Tetragonal Ba2CrO3F from first principles

The starting structure is that of Ba2InO3F (P4/nmm), with In replaced by Cr.

Method
VASP relaxed the atoms and the lattice in PBE+U, with PBE PAW potentials (O, F, Cr_pv, Ba_sv_GW), a 520 eV cutoff, Gaussian smearing of 0.05 eV, U = 3.7 eV on Cr d and 6×6×2 k-points along the computed cell's own vectors. r2SCAN was run once at that geometry, with no U, from the same starting spins. Its potential for Cr has the 3p shell in the core. The spins are collinear and spin–orbit coupling is left out, so no moment has an orbital part. An atom's moment is the part within a sphere round it, so the atoms' moments needn't add up to the cell's. In a test, such moments on V to Ni lay typically 0.2 to 0.4 μB from measured ordered moments. In a test, a search of spin orders like the one below ended with antiparallel spins for three in four known antiferromagnets, and with parallel ones for seven in eight ferromagnets.

Computing times, on virtual CPUs of a shared server
Method | k-points | Work | Runs | Total CPU time
PBE+U (VASP) | 6×6×2 | 1 cell of 14 atoms, relaxed | 7 | 5.9 h
r2SCAN (VASP) | 6×6×2 | 1 cell of 14 atoms, fixed geometry | 1 | 50 min
A total includes any relaxation, mostly from another method's geometry, and further runs for band edges, spin states, other properties or references, whose cells and meshes can differ.

The PBE+U formation energy is against the pure elements, each relaxed by the same method but with no U on Cr. It includes the fitted corrections of Wang et al. (2021) that the Materials Project uses: −0.687 eV for each O, −0.462 eV for each F and −1.999 eV for each Cr. In a test on known compounds, such values lay typically 0.05 eV per atom from measured enthalpies, and over 0.18 in one case of ten. It doesn't show whether the crystal is stable against other compounds.

Results
Property | Method and value
Net spin moment of the 14-atom cell | PBE+U gives 6.00 μB, r2SCAN gives 6.00 μB
Formation energy | PBE+U gives −3.054 eV/atom
Volume | PBE+U gives 16.10 Å³ per atom

In PBE+U the state given has parallel spins, and a gap at the computed k-points. Its spins started with sizes of 4 μB on Cr. The crystal was first relaxed from a start with parallel spins, and two other patterns of signs were then tried at that geometry. The first state is the one given. The nearest other had antiparallel spins that cancel, and lay within 1 meV per atom of Cr of it, above or below. So small a difference leaves the true order open. The relaxation kept the symmetry of the atoms and their starting spins. Any distortions of under 0.02 Å were then averaged out.

Structure
The crystal is tetragonal (P4/nmm). Its 14-atom cell in POSCAR format:
Ba2CrO3F
1.0
4.0344 0 0
0 4.0344 0
0 0 13.8452
O F Cr Ba
6 2 2 4
Direct
0.5 0.5 0.251
0 0 0.251
0.5 0 0.9086
0 0.5 0.0914
0 0 0.749
0.5 0.5 0.749
0 0.5 0.4205
0.5 0 0.5795
0.5 0 0.769
0 0.5 0.231
0 0.5 0.8962
0.5 0 0.1038
0 0.5 0.6238
0.5 0 0.3762

Spin moments in μB, in the same order of atoms:
PBE+U: −0.01 −0.01 −0.01 −0.01 −0.01 −0.01 0.00 0.00 2.90 2.90 0.00 0.00 0.00 0.00
r2SCAN: 0.02 0.02 0.01 0.01 0.02 0.02 0.00 0.00 2.82 2.82 0.00 0.00 0.00 0.00